Relaxed structures: La4N3F3

In La4N3F3, a fraction x of the F atoms was replaced by H. Every composition used one cell of 10 atoms with 3 of these sites, and the atoms and the lattice relaxed.

La4N3F3 (P2/m), unstable to distortion according to a learned potential, relaxed in PBEsol (Quantum ESPRESSO):
{"group": "P2/m", "cell": {"a": 6.032, "b": 3.962, "c": 7.124, "beta": 90.26}, "sites": [["F", "1a", 0, 0, 0], ["F", "2n", 0.3232, 0.5, 0.1493], ["La", "2m", 0.2425, 0, 0.3654], ["La", "2n", 0.2387, 0.5, 0.8037], ["N", "1f", 0, 0.5, 0.5], ["N", "2m", 0.3638, 0, 0.6744]]}
